Relaxed structures: Mg8SiSn3

Films of Mg8SiSn3 with (111) faces were cut to different thicknesses. Each has the bulk's composition, and bare surfaces. The in-plane lattice was held at the bulk's, and all atoms relaxed.

Mg8SiSn3 (Pm-3m), relaxed in HSE06 (our DFT code):
{"group": "Pm-3m", "cell": {"a": 6.661}, "sites": [["Mg", "8g", 0.2443, 0.2443, 0.2443], ["Si", "1a", 0, 0, 0], ["Sn", "3c", 0, 0.5, 0.5]]}

Mg8SiSn3 (Pm-3m), relaxed in LDA (VASP):
{"group": "Pm-3m", "cell": {"a": 6.589}, "sites": [["Mg", "8g", 0.2439, 0.2439, 0.2439], ["Si", "1a", 0, 0, 0], ["Sn", "3c", 0, 0.5, 0.5]]}

Mg8SiSn3 (Pm-3m), relaxed in r2SCAN+D3(BJ)-ATM+SOC (our DFT code):
{"group": "Pm-3m", "cell": {"a": 6.623}, "sites": [["Mg", "8g", 0.2444, 0.2444, 0.2444], ["Si", "1a", 0, 0, 0], ["Sn", "3c", 0, 0.5, 0.5]]}

The (111) surface of Mg8SiSn3 (Pm-3m), 3.8 Å film, relaxed in HSE06 (our DFT code):
12
Lattice="9.4206 0 0 -4.7103 8.1585 0 0 0 15.0528" pbc="T T F"
Mg 4.71 0.096 6.741
Mg 2.438 4.031 6.741
Mg 6.982 4.031 6.741
Mg 0 0 6.789
Sn 0 2.719 7.526
Si 4.71 2.719 7.526
Sn -2.355 6.799 7.526
Sn 2.355 6.799 7.526
Mg 2.438 1.408 8.311
Mg 6.982 1.408 8.311
Mg 4.71 5.343 8.311
Mg 0 5.439 8.263

The (111) surface of Mg8SiSn3 (Pm-3m), 3.8 Å film, relaxed in PBEsol (our DFT code):
12
Lattice="9.392 0 0 -4.696 8.1337 0 0 0 15.0528" pbc="T T F"
Mg 4.696 0.095 6.736
Mg 2.43 4.019 6.736
Mg 6.962 4.019 6.736
Mg 0 0 6.782
Sn 0 2.711 7.526
Si 4.696 2.711 7.526
Sn -2.348 6.778 7.526
Sn 2.348 6.778 7.526
Mg 2.43 1.403 8.316
Mg 6.962 1.403 8.316
Mg 4.696 5.328 8.316
Mg 0 5.422 8.27

The (111) surface of Mg8SiSn3 (Pm-3m), 3.8 Å film, relaxed in r2SCAN (our DFT code):
12
Lattice="9.4149 0 0 -4.7074 8.1535 0 0 0 15.0528" pbc="T T F"
Mg 0 0 6.802
Mg 4.707 0.093 6.752
Mg 2.435 4.03 6.752
Mg 6.98 4.03 6.752
Sn 0 2.718 7.526
Si 4.707 2.718 7.526
Sn -2.354 6.795 7.526
Sn 2.354 6.795 7.526
Mg 2.435 1.406 8.301
Mg 6.98 1.406 8.301
Mg 4.707 5.342 8.301
Mg 0 5.436 8.251

The (111) surface of Mg8SiSn3 (Pm-3m), 3.8 Å film, relaxed in r2SCAN+D3(BJ)-ATM+SOC (our DFT code):
12
Lattice="9.3663 0 0 -4.6831 8.1114 0 0 0 15.0528" pbc="T T F"
Mg 4.683 0.093 6.745
Mg 2.422 4.009 6.745
Mg 6.944 4.009 6.745
Mg 0 0 6.793
Sn 0 2.704 7.526
Si 4.683 2.704 7.526
Sn -2.342 6.76 7.526
Sn 2.342 6.76 7.526
Mg 2.422 1.398 8.307
Mg 6.944 1.398 8.307
Mg 4.683 5.315 8.307
Mg 0 5.408 8.26

The (111) surface of Mg8SiSn3 (Pm-3m), 7.7 Å film, relaxed in HSE06 (our DFT code):
24
Lattice="9.4206 0 0 -4.7103 8.1585 0 0 0 18.8864" pbc="T T F"
Mg 0 0 6.803
Mg 4.71 0.154 6.843
Mg 2.489 4.002 6.843
Mg 6.932 4.002 6.843
Sn 0 2.734 7.342
Sn -2.343 6.791 7.342
Sn 2.343 6.791 7.342
Si 4.71 2.719 7.646
Mg 0 5.439 8.487
Mg 2.38 1.374 8.577
Mg 7.041 1.374 8.577
Mg 4.71 5.41 8.577
Mg 0 2.748 10.309
Mg -2.33 6.784 10.309
Mg 2.33 6.784 10.309
Mg 4.71 2.719 10.4
Si 0 5.439 11.241
Sn 2.368 1.367 11.544
Sn 7.053 1.367 11.544
Sn 4.71 5.424 11.544
Mg -2.222 4.156 12.043
Mg 2.222 4.156 12.043
Mg 0 8.004 12.043
Mg 0 0 12.084

The (111) surface of Mg8SiSn3 (Pm-3m), 7.7 Å film, relaxed in PBEsol (our DFT code):
24
Lattice="9.392 0 0 -4.696 8.1337 0 0 0 18.8864" pbc="T T F"
Mg 0 0 6.813
Mg 4.696 0.156 6.85
Mg 2.483 3.989 6.85
Mg 6.909 3.989 6.85
Sn 0 2.727 7.346
Sn -2.334 6.77 7.346
Sn 2.334 6.77 7.346
Si 4.696 2.711 7.659
Mg 0 5.422 8.485
Mg 2.372 1.37 8.584
Mg 7.02 1.37 8.584
Mg 4.696 5.395 8.584
Mg 0 2.739 10.303
Mg -2.324 6.764 10.303
Mg 2.324 6.764 10.303
Mg 4.696 2.711 10.402
Si 0 5.422 11.227
Sn 2.362 1.364 11.54
Sn 7.03 1.364 11.54
Sn 4.696 5.407 11.54
Mg -2.213 4.145 12.037
Mg 2.213 4.145 12.037
Mg 0 7.978 12.037
Mg 0 0 12.074

The (111) surface of Mg8SiSn3 (Pm-3m), 7.7 Å film, relaxed in r2SCAN (our DFT code):
24
Lattice="9.4149 0 0 -4.7074 8.1535 0 0 0 18.8864" pbc="T T F"
Mg 0 0 6.8
Mg 4.707 0.149 6.839
Mg 2.483 4.002 6.839
Mg 6.932 4.002 6.839
Sn 0 2.731 7.356
Sn -2.342 6.788 7.356
Sn 2.342 6.788 7.356
Si 4.707 2.718 7.646
Mg 0 5.436 8.482
Mg 2.38 1.374 8.566
Mg 7.035 1.374 8.566
Mg 4.707 5.405 8.566
Mg 0 2.748 10.32
Mg -2.327 6.779 10.32
Mg 2.327 6.779 10.32
Mg 4.707 2.718 10.404
Si 0 5.436 11.241
Sn 2.365 1.366 11.531
Sn 7.049 1.366 11.531
Sn 4.707 5.422 11.531
Mg -2.225 4.151 12.047
Mg 2.225 4.151 12.047
Mg 0 8.004 12.047
Mg 0 0 12.087

The (111) surface of Mg8SiSn3 (Pm-3m), 7.7 Å film, relaxed in r2SCAN+D3(BJ)-ATM+SOC (our DFT code):
24
Lattice="9.3663 0 0 -4.6831 8.1114 0 0 0 18.8864" pbc="T T F"
Mg 0 0 6.798
Mg 4.683 0.149 6.841
Mg 2.471 3.981 6.841
Mg 6.896 3.981 6.841
Sn 0 2.717 7.363
Sn -2.33 6.753 7.363
Sn 2.33 6.753 7.363
Si 4.683 2.704 7.653
Mg 0 5.408 8.484
Mg 2.367 1.367 8.569
Mg 6.999 1.367 8.569
Mg 4.683 5.378 8.569
Mg 0 2.734 10.317
Mg -2.316 6.745 10.317
Mg 2.316 6.745 10.317
Mg 4.683 2.704 10.402
Si 0 5.408 11.233
Sn 2.353 1.358 11.523
Sn 7.013 1.358 11.523
Sn 4.683 5.394 11.523
Mg -2.213 4.13 12.045
Mg 2.213 4.13 12.045
Mg 0 7.962 12.045
Mg 0 0 12.088

The (111) surface of Mg8SiSn3 (Pm-3m), 11.5 Å film, relaxed in HSE06 (our DFT code):
36
Lattice="9.4206 0 0 -4.7103 8.1585 0 0 0 22.7199" pbc="T T F"
Mg 4.71 0.135 6.795
Mg 2.472 4.012 6.795
Mg 6.949 4.012 6.795
Mg 0 0 6.878
Sn 0 2.757 7.371
Sn -2.323 6.78 7.371
Sn 2.323 6.78 7.371
Si 4.71 2.719 7.586
Mg 2.389 1.379 8.493
Mg 7.032 1.379 8.493
Mg 4.71 5.4 8.493
Mg 0 5.439 8.563
Mg 4.71 2.719 10.358
Mg 0 2.802 10.375
Mg -2.284 6.758 10.375
Mg 2.284 6.758 10.375
Sn 2.355 1.36 11.36
Sn 7.065 1.36 11.36
Si 0 5.439 11.36
Sn 4.71 5.439 11.36
Mg -2.284 4.12 12.345
Mg 2.284 4.12 12.345
Mg 0 8.076 12.345
Mg 0 0 12.362
Mg 2.321 1.34 14.227
Mg 7.099 1.34 14.227
Mg 0 5.439 14.157
Mg 4.71 5.478 14.227
Si 0 0 15.134
Sn -2.323 4.098 15.349
Sn 2.323 4.098 15.349
Sn 0 8.121 15.349
Mg 4.71 2.719 15.842
Mg 0 2.585 15.925
Mg -2.472 6.866 15.925
Mg 2.472 6.866 15.925

The (111) surface of Mg8SiSn3 (Pm-3m), 11.5 Å film, relaxed in PBEsol (our DFT code):
36
Lattice="9.392 0 0 -4.696 8.1337 0 0 0 22.7199" pbc="T T F"
Mg 4.696 0.136 6.805
Mg 2.466 3.999 6.805
Mg 6.926 3.999 6.805
Mg 0 0 6.89
Sn 0 2.75 7.383
Sn -2.314 6.759 7.383
Sn 2.314 6.759 7.383
Si 4.696 2.711 7.604
Mg 2.381 1.374 8.502
Mg 7.011 1.374 8.502
Mg 4.696 5.385 8.502
Mg 0 5.422 8.571
Mg 4.696 2.711 10.365
Mg 0 2.794 10.376
Mg -2.277 6.737 10.376
Mg 2.277 6.737 10.376
Sn 2.348 1.356 11.36
Sn 7.044 1.356 11.36
Si 0 5.422 11.36
Sn 4.696 5.422 11.36
Mg -2.277 4.108 12.344
Mg 2.277 4.108 12.344
Mg 0 8.051 12.344
Mg 0 0 12.355
Mg 0 5.422 14.149
Mg 2.315 1.337 14.218
Mg 7.077 1.337 14.218
Mg 4.696 5.46 14.218
Si 0 0 15.116
Sn -2.314 4.086 15.337
Sn 2.314 4.086 15.337
Sn 0 8.095 15.337
Mg 4.696 2.711 15.83
Mg 0 2.576 15.915
Mg -2.466 6.846 15.915
Mg 2.466 6.846 15.915

The (111) surface of Mg8SiSn3 (Pm-3m), 11.5 Å film, relaxed in r2SCAN (our DFT code):
36
Lattice="9.4149 0 0 -4.7074 8.1535 0 0 0 22.7199" pbc="T T F"
Mg 4.707 0.13 6.798
Mg 2.467 4.012 6.798
Mg 6.948 4.012 6.798
Mg 0 0 6.863
Sn 0 2.751 7.382
Sn -2.325 6.778 7.382
Sn 2.325 6.778 7.382
Si 4.707 2.718 7.589
Mg 2.387 1.378 8.491
Mg 7.028 1.378 8.491
Mg 4.707 5.397 8.491
Mg 0 5.436 8.554
Mg 4.707 2.718 10.36
Mg 0 2.797 10.38
Mg -2.285 6.755 10.38
Mg 2.285 6.755 10.38
Sn 2.354 1.359 11.36
Sn 7.061 1.359 11.36
Si 0 5.436 11.36
Sn 4.707 5.436 11.36
Mg -2.285 4.116 12.34
Mg 2.285 4.116 12.34
Mg 0 8.074 12.34
Mg 0 0 12.359
Mg 2.321 1.34 14.229
Mg 7.094 1.34 14.229
Mg 0 5.436 14.166
Mg 4.707 5.474 14.229
Si 0 0 15.131
Sn -2.325 4.093 15.338
Sn 2.325 4.093 15.338
Sn 0 8.12 15.338
Mg 0 2.588 15.922
Mg 4.707 2.718 15.857
Mg -2.467 6.86 15.922
Mg 2.467 6.86 15.922

The (111) surface of Mg8SiSn3 (Pm-3m), 11.5 Å film, relaxed in LDA (VASP):
36
Lattice="9.3177 0 0 -4.6589 8.0694 0 0 0 22.7199" pbc="T T F"
Mg 4.659 0.134 6.834
Mg 2.445 3.968 6.834
Mg 6.872 3.968 6.834
Mg 0 0 6.923
Sn 0 2.729 7.424
Sn -2.296 6.705 7.424
Sn 2.296 6.705 7.424
Si 4.659 2.69 7.635
Mg 2.366 1.366 8.519
Mg 6.952 1.366 8.519
Mg 4.659 5.337 8.519
Mg 0 5.38 8.595
Mg 4.659 2.69 10.372
Mg 0 2.772 10.389
Mg -2.258 6.683 10.389
Mg 2.258 6.683 10.389
Sn 2.329 1.345 11.36
Sn 6.988 1.345 11.36
Si 0 5.38 11.36
Sn 4.659 5.38 11.36
Mg 0 0 12.348
Mg -2.258 4.076 12.33
Mg 2.258 4.076 12.33
Mg 0 7.987 12.33
Mg 0 5.38 14.125
Mg 2.293 1.324 14.201
Mg 7.025 1.324 14.201
Mg 4.659 5.422 14.201
Si 0 0 15.085
Sn -2.296 4.054 15.295
Sn 2.296 4.054 15.295
Sn 0 8.03 15.295
Mg 4.659 2.69 15.797
Mg 0 2.556 15.886
Mg -2.445 6.791 15.886
Mg 2.445 6.791 15.886

The (111) surface of Mg8SiSn3 (Pm-3m), 11.5 Å film, relaxed in r2SCAN+D3(BJ)-ATM+SOC (our DFT code):
36
Lattice="9.3663 0 0 -4.6831 8.1114 0 0 0 22.7199" pbc="T T F"
Mg 4.683 0.13 6.808
Mg 2.454 3.991 6.808
Mg 6.912 3.991 6.808
Mg 0 0 6.87
Sn 0 2.737 7.398
Sn -2.313 6.743 7.398
Sn 2.313 6.743 7.398
Si 4.683 2.704 7.603
Mg 2.374 1.371 8.503
Mg 6.992 1.371 8.503
Mg 4.683 5.37 8.503
Mg 0 5.408 8.565
Mg 4.683 2.704 10.366
Mg 0 2.782 10.384
Mg -2.274 6.72 10.384
Mg 2.274 6.72 10.384
Sn 2.342 1.352 11.36
Sn 7.025 1.352 11.36
Si 0 5.408 11.36
Sn 4.683 5.408 11.36
Mg -2.274 4.095 12.336
Mg 2.274 4.095 12.336
Mg 0 8.033 12.336
Mg 0 0 12.354
Mg 2.309 1.333 14.217
Mg 7.057 1.333 14.217
Mg 0 5.408 14.155
Mg 4.683 5.445 14.217
Si 0 0 15.116
Sn -2.313 4.072 15.322
Sn 2.313 4.072 15.322
Sn 0 8.078 15.322
Mg 4.683 2.704 15.85
Mg 0 2.573 15.912
Mg -2.454 6.825 15.912
Mg 2.454 6.825 15.912
